Relaxed structures: FeAsS

Biaxial strain was applied to FeAsS in the (100) plane. Positive strain is tensile. The atoms and the rest of the lattice relaxed, so that the only stress is the imposed one.

FeAsS (P21/c), -2% biaxial strain in the (100) plane, relaxed in PBEsol (GPAW):
{"group": "P2_1/c", "cell": {"a": 5.693, "b": 5.493, "c": 5.582, "beta": 111.65}, "sites": [["As", "4e", 0.3564, 0.1324, 0.1301], ["Fe", "4e", 0.2118, 0.5087, 0.203], ["S", "4e", 0.1501, 0.6329, 0.8195]]}

FeAsS (P21/c), -1% biaxial strain in the (100) plane, relaxed in PBEsol (GPAW):
{"group": "P2_1/c", "cell": {"a": 5.682, "b": 5.549, "c": 5.639, "beta": 111.9}, "sites": [["As", "4e", 0.3548, 0.1326, 0.1289], ["Fe", "4e", 0.212, 0.5088, 0.2029], ["S", "4e", 0.1513, 0.6332, 0.8209]]}

FeAsS (P21/c), +1% biaxial strain in the (100) plane, relaxed in PBEsol (GPAW):
{"group": "P2_1/c", "cell": {"a": 5.664, "b": 5.661, "c": 5.753, "beta": 112.4}, "sites": [["As", "4e", 0.3523, 0.1328, 0.1268], ["Fe", "4e", 0.2123, 0.5091, 0.2027], ["S", "4e", 0.1533, 0.6333, 0.8232]]}

FeAsS (P21/c), +2% biaxial strain in the (100) plane, relaxed in PBEsol (GPAW):
{"group": "P2_1/c", "cell": {"a": 5.657, "b": 5.717, "c": 5.81, "beta": 112.65}, "sites": [["As", "4e", 0.3513, 0.1327, 0.126], ["Fe", "4e", 0.2125, 0.5091, 0.2025], ["S", "4e", 0.1541, 0.6332, 0.8243]]}

FeAsS (P21/c), +2% biaxial strain in the (100) plane, other dimensions held, relaxed in PBEsol (GPAW):
{"group": "P2_1/c", "cell": {"a": 5.688, "b": 5.717, "c": 5.81, "beta": 112.55}, "sites": [["As", "4e", 0.352, 0.1326, 0.1265], ["Fe", "4e", 0.2123, 0.5091, 0.2027], ["S", "4e", 0.1534, 0.6331, 0.8242]]}
